Orthorhombic Ba2IrCu from first principles

This crystal was modelled from Ba2PtCu (Amm2) by replacing Pt by Ir.

Our DFT code relaxed the cell in PBEsol, with our DFT code's soft PAW datasets, plane waves to 420 eV, Gaussian smearing of 0.1 eV. A copy was also relaxed with the machine-learned potential MACE-MPA-0, r2SCAN (our DFT code) and AM05 (VASP).

Computing times, on virtual CPUs of a shared AMD EPYC server
Method | k-points | One run
PBEsol (our DFT code) | 8×9×9 | 84 s on 1 CPU
AM05 (VASP) | 8×9×9 | not given
r2SCAN (our DFT code) | 8×9×9 | 74 s on 1 CPU
HSE06 (our DFT code) | 8×9×9 | 86 s on 8 CPUs
MACE-MPA-0 | n/a | under 1 s on 1 CPU
One run is the wall time to compute the 4-atom cell from scratch, at fixed geometry with those k-points, plus any analysis of its bands, orbitals and charges, which differs between methods.

The crystal is orthorhombic (Amm2). Its primitive cell in POSCAR format:
Ba2IrCu
1.0
4.5636 0 0
0 2.2846 5.4097
0 -2.2846 5.4097
Cu Ba Ir
1 2 1
Direct
0.5 0.4035 0.4035
0 0.0029 0.0029
0.5 0.7145 0.7145
0 0.3175 0.3175

Formation energy (eV/atom): PBEsol gives −0.052, MACE-MPA-0 gives −0.081, r2SCAN gives −0.128, AM05 gives −0.002
Volume per atom (Å³): PBEsol gives 28.20, MACE-MPA-0 gives 30.46, r2SCAN gives 29.73, AM05 gives 28.56
Bulk modulus (GPa): PBEsol gives 35, MACE-MPA-0 gives 37, r2SCAN gives 34
Shear modulus (GPa): PBEsol gives 13, MACE-MPA-0 gives 18, r2SCAN gives 12
Debye temperature from elasticity (K): PBEsol gives 141, MACE-MPA-0 gives 167, r2SCAN gives 135
Highest TO phonon at Γ (cm⁻¹): PBEsol gives 222, MACE-MPA-0 gives 202, r2SCAN gives 223

It has no band gap in PBEsol. It has none in HSE06 either.

At 0 K, PBEsol finds no imaginary vibration at the zone centre.